Relaxed structures: CuAlNBr

One point defect at a time was put into strained CuAlNBr: Cu vacancy; Li interstitial. The perfect cell has 32 atoms. Its lattice was held, and the atoms relaxed.

CuAlNBr (I212121), under +1.6% of biaxial strain in the (001) plane (on the ordered crystal's own axes), relaxed in PBEsol (VASP):
{"group": "I2_12_12_1", "cell": {"a": 4.914, "b": 4.972, "c": 10.792}, "sites": [["Al", "4c", 0, 0.25, 0.667], ["Br", "4b", 0.25, 0.4987, 0.5], ["Cu", "4c", 0, 0.25, 0.2203], ["N", "4a", 0.2071, 0, 0.75]]}

A neutral Cu vacancy in CuAlNBr (I212121), under +1.6% of biaxial strain in the (001) plane (on the ordered crystal's own axes), 32-atom cell, spin-polarized, relaxed in PBEsol (VASP):
31
Lattice="-4.914 4.9719 0 -4.914 -4.9719 0 -4.914 0 10.7921" pbc="T T T"
N -5.125 -3.731 0.003
N -2.246 -1.241 0.003
Cu -3.686 -2.486 0.348
Cu -3.686 2.486 0.325
Al -6.143 0 0.908
Al -1.229 0 0.92
Br -7.335 -3.715 2.74
Br -4.891 -1.206 2.674
Br -7.395 1.206 2.674
Br -4.95 3.715 2.74
Al -8.655 0.01 4.538
Al -3.63 -0.01 4.538
Cu -6.138 -2.5 5.091
Cu -6.147 2.5 5.091
N -9.604 1.315 5.342
N -7.595 3.657 5.342
N -7.596 -1.241 5.405
N -4.689 1.241 5.405
Cu -6.143 0 5.692
Al -8.6 -2.486 6.328
Al -8.6 2.486 6.287
Br -9.881 -1.251 8.056
Br -7.393 1.224 8.117
Br -12.232 1.251 8.056
Br -9.806 3.748 8.117
Al -11.051 -2.489 9.873
Al -11.062 2.489 9.873
Cu -13.514 -0.002 10.45
Cu -8.6 0.002 10.45
N -12.071 -1.246 10.784
N -10.042 1.246 10.784

A neutral Li interstitial in CuAlNBr (I212121), under +1.6% of biaxial strain in the (001) plane (on the ordered crystal's own axes), 32-atom cell, relaxed in PBEsol (VASP):
33
Lattice="-4.914 4.9719 0 -4.914 -4.9719 0 -4.914 0 10.7921" pbc="T T T"
N -7.23 -1.19 0.096
N -5.144 1.253 0.052
Cu -3.764 -2.46 0.273
Cu -3.731 2.508 0.375
Al -1.282 0.018 0.845
Al -6.139 0.009 0.957
Br -7.371 -3.712 2.698
Br -4.885 -1.213 2.725
Br -7.371 1.277 2.698
Br -4.944 3.758 2.671
Al -8.603 0.009 4.439
Al -3.632 0.018 4.551
Cu -6.097 -2.464 5.021
Cu -6.064 2.512 5.123
N -7.512 -1.19 5.3
N -9.598 1.253 5.344
N -7.513 3.739 5.398
N -4.658 1.239 5.506
Cu -6.117 0.034 5.63
Cu -11.012 0.023 5.668
Al -8.498 -2.419 6.187
Al -8.517 2.444 6.196
Br -12.234 1.231 8.042
Br -9.828 -1.316 8.094
Li -4.914 0.966 8.094
Br -7.422 1.231 8.146
Br -9.828 3.534 8.094
Al -11.158 -2.419 10.001
Al -11.139 2.444 9.992
Cu -8.644 0.023 10.52
Cu -13.539 0.034 10.558
N -10.084 -3.733 10.682
N -7.229 -1.233 10.791
